Relaxed structures: CaSb2O6

Films of CaSb2O6 with (11-20) faces were cut to different thicknesses. Each has the bulk's composition, and bare surfaces. The in-plane lattice was held at the bulk's, and all atoms relaxed.

CaSb2O6 (P-31m), relaxed in r2SCAN:
{"group": "P-31m", "cell": {"a": 5.257, "c": 5.031}, "sites": [["Ca", "1a", 0, 0, 0], ["O", "6k", 0, 0.3682, 0.2832], ["Sb", "2d", "1/3", "2/3", 0.5]]}

The (11-20) surface of CaSb2O6 (P-31m), 5.3 Å film, relaxed in r2SCAN:
18
Lattice="5.0312 0 0 0 9.1056 0 0 0 17.6158" pbc="T T F"
O 0.916 2.754 6.581
O 0.916 6.352 6.581
O 2.781 0 7.003
Ca 4.696 4.553 7.097
Sb 1.746 1.533 7.68
Sb 1.746 7.573 7.68
O 3.381 2.687 7.988
O 3.381 6.418 7.988
O 0.507 0 8.133
O 4.524 4.553 9.482
O 1.65 1.865 9.628
O 1.65 7.24 9.628
Sb 3.285 3.02 9.936
Sb 3.285 6.086 9.936
Ca 0.335 0 10.519
O 2.251 4.553 10.613
O 4.115 1.799 11.035
O 4.115 7.307 11.035

The (11-20) surface of CaSb2O6 (P-31m), 5.3 Å film, relaxed in PBE:
18
Lattice="5.1103 0 0 0 9.2114 0 0 0 17.6158" pbc="T T F"
O 0.926 2.786 6.562
O 0.926 6.425 6.562
O 2.828 0 6.965
Ca 4.804 4.606 7.115
Sb 1.78 1.552 7.663
Sb 1.78 7.659 7.663
O 3.429 2.735 7.975
O 3.429 6.477 7.975
O 0.517 0 8.117
O 4.593 4.606 9.499
O 1.682 1.871 9.641
O 1.682 7.34 9.641
Sb 3.33 3.054 9.953
Sb 3.33 6.158 9.953
Ca 0.306 0 10.501
O 2.282 4.606 10.65
O 4.184 1.819 11.054
O 4.184 7.392 11.054

The (11-20) surface of CaSb2O6 (P-31m), 8.0 Å film, relaxed in r2SCAN:
27
Lattice="5.0312 0 0 0 9.1056 0 0 0 20.274" pbc="T T F"
O 1.386 2.885 6.539
O 1.386 6.22 6.539
O 1.185 0 6.822
Sb 2.203 1.538 7.509
Ca 0.139 4.553 7.499
Sb 2.203 7.568 7.509
O 3.461 0 7.928
O 3.514 2.814 8.418
O 3.514 6.291 8.418
O 1.349 1.653 9.276
O 1.349 7.453 9.276
O 1.396 4.553 9.503
Ca 0 0 10.137
Sb 2.516 3.024 10.137
Sb 2.516 6.082 10.137
O 3.636 4.553 10.771
O 3.682 1.653 10.998
O 3.682 7.453 10.998
O 1.518 2.814 11.856
O 1.518 6.291 11.856
O 1.57 0 12.346
Sb 2.829 1.538 12.765
Ca 4.892 4.553 12.775
Sb 2.829 7.568 12.765
O 3.846 0 13.452
O 3.645 2.885 13.735
O 3.645 6.22 13.735

The (11-20) surface of CaSb2O6 (P-31m), 8.0 Å film, relaxed in PBE:
27
Lattice="5.1103 0 0 0 9.2114 0 0 0 20.274" pbc="T T F"
O 1.378 2.917 6.497
O 1.378 6.294 6.497
O 1.169 0 6.782
Sb 2.209 1.555 7.475
Ca 0.169 4.606 7.484
Sb 2.209 7.656 7.475
O 3.499 0 7.868
O 3.552 2.846 8.388
O 3.552 6.366 8.388
O 1.358 1.666 9.273
O 1.358 7.545 9.273
O 1.411 4.606 9.506
Ca 0 0 10.137
Sb 2.555 3.054 10.137
Sb 2.555 6.157 10.137
O 3.7 4.606 10.768
O 3.752 1.666 11.001
O 3.752 7.545 11.001
O 1.559 2.846 11.886
O 1.559 6.366 11.886
O 1.611 0 12.406
Sb 2.901 1.555 12.799
Ca 4.942 4.606 12.79
Sb 2.901 7.656 12.799
O 3.942 0 13.492
O 3.732 2.917 13.777
O 3.732 6.294 13.777

The (11-20) surface of CaSb2O6 (P-31m), 10.6 Å film, relaxed in r2SCAN:
36
Lattice="5.0312 0 0 0 9.1056 0 0 0 22.9322" pbc="T T F"
O 1.425 2.892 6.548
O 1.425 6.214 6.548
O 1.178 0 6.846
Sb 2.198 1.534 7.536
Ca 0.172 4.553 7.501
Sb 2.198 7.572 7.536
O 3.456 0 7.95
O 3.557 2.771 8.443
O 3.557 6.334 8.443
O 1.347 1.665 9.298
O 1.347 7.441 9.298
O 1.462 4.553 9.457
Ca 4.934 0 10.135
Sb 2.555 3.029 10.142
Sb 2.555 6.077 10.142
O 3.671 4.553 10.795
O 3.575 1.637 11.119
O 3.575 7.469 11.119
O 1.457 2.916 11.813
O 1.457 6.19 11.813
O 1.361 0 12.137
Sb 2.477 1.524 12.79
Ca 0.097 4.553 12.798
Sb 2.477 7.582 12.79
O 3.569 0 13.475
O 3.685 2.888 13.634
O 3.685 6.217 13.634
O 1.474 1.781 14.489
O 1.474 7.324 14.489
O 1.576 4.553 14.982
Ca 4.86 0 15.431
Sb 2.833 3.019 15.396
Sb 2.833 6.086 15.396
O 3.853 4.553 16.086
O 3.606 1.661 16.384
O 3.606 7.445 16.384

The (11-20) surface of CaSb2O6 (P-31m), 10.6 Å film, relaxed in PBE:
36
Lattice="5.1103 0 0 0 9.2114 0 0 0 22.9322" pbc="T T F"
O 1.414 2.923 6.489
O 1.414 6.289 6.489
O 1.165 0 6.776
Sb 2.202 1.549 7.485
Ca 0.2 4.606 7.461
Sb 2.202 7.663 7.485
O 3.489 0 7.882
O 3.588 2.805 8.396
O 3.588 6.406 8.396
O 1.346 1.678 9.276
O 1.346 7.533 9.276
O 1.463 4.606 9.444
Sb 2.583 3.06 10.121
Sb 2.583 6.151 10.121
Ca 5.025 0 10.161
O 3.721 4.606 10.774
O 3.631 1.657 11.11
O 3.631 7.554 11.11
O 1.479 2.948 11.822
O 1.479 6.263 11.822
O 1.39 0 12.158
Sb 2.527 1.546 12.811
Ca 0.085 4.606 12.771
Sb 2.527 7.666 12.811
O 3.648 0 13.488
O 3.764 2.927 13.656
O 3.764 6.284 13.656
O 1.522 1.801 14.536
O 1.522 7.411 14.536
O 1.621 4.606 15.05
Sb 2.908 3.057 15.447
Sb 2.908 6.155 15.447
Ca 4.911 0 15.472
O 3.945 4.606 16.156
O 3.696 1.683 16.443
O 3.696 7.528 16.443
